Crystal record: Sr2NbPbO6 (P4/mmm)

Sr2NbPbO6 was built from Ba2TiPbO6 (P4/mmm; itself made from BaTiO3 by substitution) by replacing Ba by Sr, then replacing Ti by Nb.

Method
PBE: plane-wave DFT, gave the structure
MACE-MPA-0: machine-learned potential, relaxed for itself
r2SCAN: meta-GGA DFT, relaxed for itself

Computing times, on virtual CPUs of a shared Intel Xeon (Granite Rapids) server
Method | k-points | One run
PBE | 8×8×4 | 26 s on 1 CPU
r2SCAN | 8×8×4 | 96 s on 2 CPUs
MACE-MPA-0 | n/a | under 1 s on 1 CPU
One run is the wall time to compute the 10-atom cell from scratch, at fixed geometry with those k-points, plus any analysis of its bands, orbitals and charges, which differs between methods.

A machine-learned potential finds that this structure, once disturbed, distorts and gains at least 133 meV per atom. The density of states is a broadened average over interpolated bands, and can be 20% or more from the value at the Fermi level itself.

Properties
Formation energy (eV/atom): PBE gives −2.240, MACE-MPA-0 gives −2.374, r2SCAN gives −2.491
Volume per atom (Å³): PBE gives 15.18, MACE-MPA-0 gives 15.39, r2SCAN gives 14.74
Density of states at E_F (states/eV per atom): PBE gives 0.09, r2SCAN gives 0.08
Highest phonon at Γ (cm⁻¹): PBE gives 699, MACE-MPA-0 gives 620

It has no band gap in PBE, and the states at the Fermi level are mainly Nb d and O p.

Stability
At 0 K, PBE finds it unstable, with imaginary vibration at the zone centre (down to 206i cm⁻¹).

Structure
The crystal is tetragonal (P4/mmm). Its primitive cell in extended XYZ format, in Å:
10
Lattice="4.2156 0 0 0 4.2156 0 0 0 8.5441" pbc="T T T"
O 0 0 2.346
O 2.108 0 0
O 0 2.108 0
O 0 0 6.198
O 2.108 0 4.272
O 0 2.108 4.272
Nb 0 0 4.272
Sr 2.108 2.108 2.115
Sr 2.108 2.108 6.429
Pb 0 0 0